Relaxed structures: TiSe2

A second layer was laid on a sheet of TiSe2, in different stackings. The atoms and the in-plane lattice relaxed, and the threefold axis kept the layers from sliding.

A sheet of TiSe2, relaxed in LDA (CP2K):
3
Lattice="3.4389 0 0 -1.7195 2.9782 0 0 0 16.1086" pbc="T T F"
Se 1.719 0.993 6.511
Ti 0 0 8.054
Se 0 1.985 9.598

A sheet of TiSe2, two layers, parallel, Se over Se, relaxed in LDA (CP2K):
6
Lattice="3.4422 0 0 -1.7211 2.981 0 0 0 22.98" pbc="T T F"
Se 1.721 0.994 6.679
Ti 0 0 8.224
Se 0 1.987 9.76
Se 0 1.987 13.22
Ti 1.721 0.994 14.756
Se 0 0 16.301

A sheet of TiSe2, two layers, parallel, Se over a deeper Se, relaxed in LDA (CP2K):
6
Lattice="3.4428 0 0 -1.7214 2.9815 0 0 0 22.28" pbc="T T F"
Se 1.721 0.994 6.649
Ti 0 0 8.195
Se 0 1.988 9.732
Se 1.721 0.994 12.548
Ti 0 0 14.085
Se 0 1.988 15.631

A sheet of TiSe2, two layers, turned 180°, Se over Se, relaxed in LDA (CP2K):
6
Lattice="3.4427 0 0 -1.7214 2.9815 0 0 0 22.98" pbc="T T F"
Se 1.721 0.994 6.688
Ti 0 0 8.235
Se 0 1.988 9.769
Se 0 1.988 13.211
Ti 0 0 14.745
Se 1.721 0.994 16.292

A sheet of TiSe2, two layers, turned 180°, Se over a deeper Se, relaxed in PBE+D3(BJ) (VASP):
6
Lattice="3.4752 0 0 -1.7376 3.0096 0 0 0 22.28" pbc="T T F"
Se 1.738 1.003 6.528
Ti 0 0 8.104
Se 0 2.006 9.662
Se 1.738 1.003 12.615
Ti 0 2.006 14.18
Se 0 0 15.751

A sheet of TiSe2, two layers, turned 180°, Se over a deeper Se, relaxed in LDA (CP2K):
6
Lattice="3.4406 0 0 -1.7203 2.9797 0 0 0 22.28" pbc="T T F"
Se 1.72 0.993 6.564
Ti 0 0 8.112
Se 0 1.986 9.651
Se 1.72 0.993 12.626
Ti 0 1.986 14.172
Se 0 0 15.714
